Relaxed structures: ErAs

Films of ErAs with (110) faces were cut to different thicknesses. Each has the bulk's composition, and bare surfaces. The in-plane lattice was held at the bulk's, and all atoms relaxed.

The (110) surface of ErAs (Fm-3m), 4.0 Å film, spin-polarized, not the ground state, relaxed in PBEsol (VASP):
4
Lattice="4.0506 0 0 0 5.7284 0 0 0 15.0216" pbc="T T F"
As 2.025 2.864 6.361
Er 2.025 0 6.787
Er 0 2.864 8.234
As 0 0 8.661
